Orthorhombic Al3SbP2As2 from first principles

Al3SbP2As2 was modelled from In2PAs (P-4m2) by replacing 75% of the In by Al in an ordered pattern, then replacing In by Sb.

The geometry is from PBE (Quantum ESPRESSO, 50 Ry cutoff) under symmetry constraints.

Computing times, on virtual CPUs of a shared server
Method | k-points | One run
PBE (Quantum ESPRESSO) | 7×7×7 | 1.9 min on 6 CPUs
rSCAN (GPAW) | 7×7×7 | not given
One run is the wall time to compute the 8-atom cell from scratch, at fixed geometry with those k-points, plus any analysis of its bands, orbitals and charges, which differs between methods.

A machine-learned potential finds that this structure, once disturbed, distorts and gains at least 5 meV per atom. The density of states is a broadened average over interpolated bands, and can be 20% or more from the value at the Fermi level itself. The formation energy's elemental references include orthorhombic P.

Method | Formation energy (eV/atom) | Volume per atom (Å³) | Density of states at E_F (states/eV per atom)
PBE | −0.251 | 24.26 | 0.19

It has no band gap in PBE. The tight-binding model GFN1-xTB has no result, as it relaxes the crystal to another structure. The machine-learned potential PET-OMAD-S has no result, as it relaxes the crystal to another structure.

At 0 K, PBE in the program VASP finds it unstable against strain.

The crystal is orthorhombic (Fmm2). Its primitive cell in JSON:
{"lattice_angstrom": [[-3.9771, 4.3528, 0.0], [-3.9771, -4.3528, 0.0], [3.9771, 0.0, 5.6058]], "species": ["P", "P", "As", "As", "Al", "Al", "Al", "Sb"], "fractional": [[0.2859, 0.225, 0.5108], [0.725, 0.7859, 0.5108], [0.006, 0.506, 0.9737], [0.4677, 0.9677, 0.9737], [0.12, 0.12, 0.7401], [0.62, 0.62, 0.7401], [0.3846, 0.8846, 0.2692], [0.8908, 0.3908, 0.2815]]}